Relaxed structures: Ba3GeAlSn2

A uniaxial stress strained Ba3GeAlSn2 along [100]. Positive strain is tensile. Indices refer to the conventional cell of the ordered crystal (Imm2). The atoms and the rest of the lattice relaxed, so that the only stress is the imposed one.

Ba3GeAlSn2 (Imm2), relaxed in r2SCAN+D3(BJ):
{"group": "Imm2", "cell": {"a": 4.552, "b": 5.197, "c": 20.374}, "sites": [["Al", "2b", 0, 0.5, 0.7568], ["Ba", "2a", 0, 0, 0.6353], ["Ba", "2a", 0, 0, 0.9981], ["Ba", "2b", 0, 0.5, 0.3233], ["Ge", "2b", 0, 0.5, 0.8793], ["Sn", "2a", 0, 0, 0.184], ["Sn", "2a", 0, 0, 0.4568]]}

Ba3GeAlSn2 (Imm2), relaxed in HISS:
{"group": "Imm2", "cell": {"a": 4.559, "b": 5.23, "c": 20.425}, "sites": [["Al", "2b", 0, 0.5, 0.7573], ["Ba", "2a", 0, 0, 0.6362], ["Ba", "2a", 0, 0, 0.997], ["Ba", "2b", 0, 0.5, 0.3231], ["Ge", "2b", 0, 0.5, 0.8794], ["Sn", "2a", 0, 0, 0.185], ["Sn", "2a", 0, 0, 0.4556]]}

Ba3GeAlSn2 (Imm2), -1.5% uniaxial strain along [100], relaxed in r2SCAN:
{"group": "Imm2", "cell": {"a": 4.512, "b": 5.253, "c": 20.54}, "sites": [["Al", "2b", 0, 0.5, 0.757], ["Ba", "2a", 0, 0, 0.6357], ["Ba", "2a", 0, 0, 0.9978], ["Ba", "2b", 0, 0.5, 0.3234], ["Ge", "2b", 0, 0.5, 0.8789], ["Sn", "2a", 0, 0, 0.1839], ["Sn", "2a", 0, 0, 0.4569]]}

Ba3GeAlSn2 (Imm2), -1.5% uniaxial strain along [100], relaxed in PBEsol:
{"group": "Imm2", "cell": {"a": 4.462, "b": 5.138, "c": 20.32}, "sites": [["Al", "2b", 0, 0.5, 0.7567], ["Ba", "2a", 0, 0, 0.635], ["Ba", "2a", 0, 0, 0.999], ["Ba", "2b", 0, 0.5, 0.3233], ["Ge", "2b", 0, 0.5, 0.8792], ["Sn", "2a", 0, 0, 0.183], ["Sn", "2a", 0, 0, 0.4574]]}

Ba3GeAlSn2 (Imm2), -1.5% uniaxial strain along [100], relaxed in r2SCAN+D3(BJ):
{"group": "Imm2", "cell": {"a": 4.484, "b": 5.219, "c": 20.418}, "sites": [["Al", "2b", 0, 0.5, 0.7569], ["Ba", "2a", 0, 0, 0.6352], ["Ba", "2a", 0, 0, 0.9985], ["Ba", "2b", 0, 0.5, 0.3234], ["Ge", "2b", 0, 0.5, 0.879], ["Sn", "2a", 0, 0, 0.1836], ["Sn", "2a", 0, 0, 0.4571]]}

Ba3GeAlSn2 (Imm2), -1.5% uniaxial strain along [100], relaxed in HSE06:
{"group": "Imm2", "cell": {"a": 4.514, "b": 5.242, "c": 20.526}, "sites": [["Al", "2b", 0, 0.5, 0.7571], ["Ba", "2a", 0, 0, 0.6361], ["Ba", "2a", 0, 0, 0.9975], ["Ba", "2b", 0, 0.5, 0.323], ["Ge", "2b", 0, 0.5, 0.8791], ["Sn", "2a", 0, 0, 0.1842], ["Sn", "2a", 0, 0, 0.4566]]}

Ba3GeAlSn2 (Imm2), -1.5% uniaxial strain along [100], relaxed in HISS:
{"group": "Imm2", "cell": {"a": 4.491, "b": 5.252, "c": 20.465}, "sites": [["Al", "2b", 0, 0.5, 0.7573], ["Ba", "2a", 0, 0, 0.6361], ["Ba", "2a", 0, 0, 0.9974], ["Ba", "2b", 0, 0.5, 0.3231], ["Ge", "2b", 0, 0.5, 0.8791], ["Sn", "2a", 0, 0, 0.1846], ["Sn", "2a", 0, 0, 0.4561]]}

Ba3GeAlSn2 (Imm2), -3% uniaxial strain along [100], relaxed in r2SCAN:
{"group": "Imm2", "cell": {"a": 4.443, "b": 5.277, "c": 20.583}, "sites": [["Al", "2b", 0, 0.5, 0.757], ["Ba", "2a", 0, 0, 0.6356], ["Ba", "2a", 0, 0, 0.9982], ["Ba", "2b", 0, 0.5, 0.3234], ["Ge", "2b", 0, 0.5, 0.8786], ["Sn", "2a", 0, 0, 0.1835], ["Sn", "2a", 0, 0, 0.4572]]}

Ba3GeAlSn2 (Imm2), -3% uniaxial strain along [100], relaxed in PBEsol:
{"group": "Imm2", "cell": {"a": 4.394, "b": 5.162, "c": 20.373}, "sites": [["Al", "2b", 0, 0.5, 0.7569], ["Ba", "2a", 0, 0, 0.6349], ["Ba", "2a", 0, 0, 0.9993], ["Ba", "2b", 0, 0.5, 0.3234], ["Ge", "2b", 0, 0.5, 0.8788], ["Sn", "2a", 0, 0, 0.1826], ["Sn", "2a", 0, 0, 0.4577]]}

Ba3GeAlSn2 (Imm2), -3% uniaxial strain along [100], relaxed in r2SCAN+D3(BJ):
{"group": "Imm2", "cell": {"a": 4.415, "b": 5.243, "c": 20.463}, "sites": [["Al", "2b", 0, 0.5, 0.7569], ["Ba", "2a", 0, 0, 0.6351], ["Ba", "2a", 0, 0, 0.9989], ["Ba", "2b", 0, 0.5, 0.3234], ["Ge", "2b", 0, 0.5, 0.8786], ["Sn", "2a", 0, 0, 0.1832], ["Sn", "2a", 0, 0, 0.4574]]}

Ba3GeAlSn2 (Imm2), -3% uniaxial strain along [100], relaxed in HSE06:
{"group": "Imm2", "cell": {"a": 4.445, "b": 5.265, "c": 20.569}, "sites": [["Al", "2b", 0, 0.5, 0.7571], ["Ba", "2a", 0, 0, 0.636], ["Ba", "2a", 0, 0, 0.9979], ["Ba", "2b", 0, 0.5, 0.323], ["Ge", "2b", 0, 0.5, 0.8788], ["Sn", "2a", 0, 0, 0.1837], ["Sn", "2a", 0, 0, 0.457]]}

Ba3GeAlSn2 (Imm2), -3% uniaxial strain along [100], relaxed in HISS:
{"group": "Imm2", "cell": {"a": 4.422, "b": 5.275, "c": 20.506}, "sites": [["Al", "2b", 0, 0.5, 0.7573], ["Ba", "2a", 0, 0, 0.636], ["Ba", "2a", 0, 0, 0.9978], ["Ba", "2b", 0, 0.5, 0.3231], ["Ge", "2b", 0, 0.5, 0.8788], ["Sn", "2a", 0, 0, 0.1841], ["Sn", "2a", 0, 0, 0.4564]]}

Ba3GeAlSn2 (Imm2), -4.5% uniaxial strain along [100], relaxed in r2SCAN:
{"group": "Imm2", "cell": {"a": 4.374, "b": 5.302, "c": 20.63}, "sites": [["Al", "2b", 0, 0.5, 0.7572], ["Ba", "2a", 0, 0, 0.6355], ["Ba", "2a", 0, 0, 0.9987], ["Ba", "2b", 0, 0.5, 0.3235], ["Ge", "2b", 0, 0.5, 0.8783], ["Sn", "2a", 0, 0, 0.183], ["Sn", "2a", 0, 0, 0.4574]]}

Ba3GeAlSn2 (Imm2), -4.5% uniaxial strain along [100], relaxed in PBEsol:
{"group": "Imm2", "cell": {"a": 4.326, "b": 5.189, "c": 20.426}, "sites": [["Al", "2b", 0, 0.5, 0.7571], ["Ba", "2a", 0, 0, 0.6348], ["Ba", "2a", 0, 0, 0.9997], ["Ba", "2b", 0, 0.5, 0.3235], ["Ge", "2b", 0, 0.5, 0.8785], ["Sn", "2a", 0, 0, 0.1821], ["Sn", "2a", 0, 0, 0.458]]}

Ba3GeAlSn2 (Imm2), -4.5% uniaxial strain along [100], relaxed in r2SCAN+D3(BJ):
{"group": "Imm2", "cell": {"a": 4.347, "b": 5.267, "c": 20.511}, "sites": [["Al", "2b", 0, 0.5, 0.7571], ["Ba", "2a", 0, 0, 0.635], ["Ba", "2a", 0, 0, 0.9993], ["Ba", "2b", 0, 0.5, 0.3235], ["Ge", "2b", 0, 0.5, 0.8783], ["Sn", "2a", 0, 0, 0.1827], ["Sn", "2a", 0, 0, 0.4576]]}

Ba3GeAlSn2 (Imm2), -4.5% uniaxial strain along [100], relaxed in HSE06:
{"group": "Imm2", "cell": {"a": 4.376, "b": 5.289, "c": 20.615}, "sites": [["Al", "2b", 0, 0.5, 0.7572], ["Ba", "2a", 0, 0, 0.6359], ["Ba", "2a", 0, 0, 0.9983], ["Ba", "2b", 0, 0.5, 0.3231], ["Ge", "2b", 0, 0.5, 0.8785], ["Sn", "2a", 0, 0, 0.1832], ["Sn", "2a", 0, 0, 0.4573]]}

Ba3GeAlSn2 (Imm2), -4.5% uniaxial strain along [100], relaxed in HISS:
{"group": "Imm2", "cell": {"a": 4.354, "b": 5.299, "c": 20.548}, "sites": [["Al", "2b", 0, 0.5, 0.7574], ["Ba", "2a", 0, 0, 0.6359], ["Ba", "2a", 0, 0, 0.9983], ["Ba", "2b", 0, 0.5, 0.3232], ["Ge", "2b", 0, 0.5, 0.8785], ["Sn", "2a", 0, 0, 0.1837], ["Sn", "2a", 0, 0, 0.4567]]}

Ba3GeAlSn2 (Imm2), -4.5% uniaxial strain along [100], other dimensions held, relaxed in r2SCAN:
{"group": "Imm2", "cell": {"a": 4.374, "b": 5.232, "c": 20.492}, "sites": [["Al", "2b", 0, 0.5, 0.757], ["Ba", "2a", 0, 0, 0.6348], ["Ba", "2a", 0, 0, 0.9994], ["Ba", "2b", 0, 0.5, 0.3235], ["Ge", "2b", 0, 0.5, 0.8784], ["Sn", "2a", 0, 0, 0.183], ["Sn", "2a", 0, 0, 0.4574]]}

Ba3GeAlSn2 (Imm2), -4.5% uniaxial strain along [100], other dimensions held, relaxed in PBEsol:
{"group": "Imm2", "cell": {"a": 4.326, "b": 5.114, "c": 20.268}, "sites": [["Al", "2b", 0, 0.5, 0.7569], ["Ba", "2a", 0, 0, 0.0006], ["Ba", "2a", 0, 0, 0.6339], ["Ba", "2b", 0, 0.5, 0.3234], ["Ge", "2b", 0, 0.5, 0.8787], ["Sn", "2a", 0, 0, 0.1821], ["Sn", "2a", 0, 0, 0.458]]}

Ba3GeAlSn2 (Imm2), -4.5% uniaxial strain along [100], other dimensions held, relaxed in r2SCAN+D3(BJ):
{"group": "Imm2", "cell": {"a": 4.347, "b": 5.197, "c": 20.374}, "sites": [["Al", "2b", 0, 0.5, 0.757], ["Ba", "2a", 0, 0, 0.0001], ["Ba", "2a", 0, 0, 0.6343], ["Ba", "2b", 0, 0.5, 0.3235], ["Ge", "2b", 0, 0.5, 0.8785], ["Sn", "2a", 0, 0, 0.1827], ["Sn", "2a", 0, 0, 0.4576]]}

Ba3GeAlSn2 (Imm2), -4.5% uniaxial strain along [100], other dimensions held, relaxed in HSE06:
{"group": "Imm2", "cell": {"a": 4.376, "b": 5.219, "c": 20.481}, "sites": [["Al", "2b", 0, 0.5, 0.7571], ["Ba", "2a", 0, 0, 0.6352], ["Ba", "2a", 0, 0, 0.999], ["Ba", "2b", 0, 0.5, 0.3231], ["Ge", "2b", 0, 0.5, 0.8787], ["Sn", "2a", 0, 0, 0.1832], ["Sn", "2a", 0, 0, 0.4573]]}

Ba3GeAlSn2 (Imm2), -4.5% uniaxial strain along [100], other dimensions held, relaxed in HISS:
{"group": "Imm2", "cell": {"a": 4.354, "b": 5.229, "c": 20.425}, "sites": [["Al", "2b", 0, 0.5, 0.7573], ["Ba", "2a", 0, 0, 0.6352], ["Ba", "2a", 0, 0, 0.9989], ["Ba", "2b", 0, 0.5, 0.3232], ["Ge", "2b", 0, 0.5, 0.8786], ["Sn", "2a", 0, 0, 0.1836], ["Sn", "2a", 0, 0, 0.4567]]}
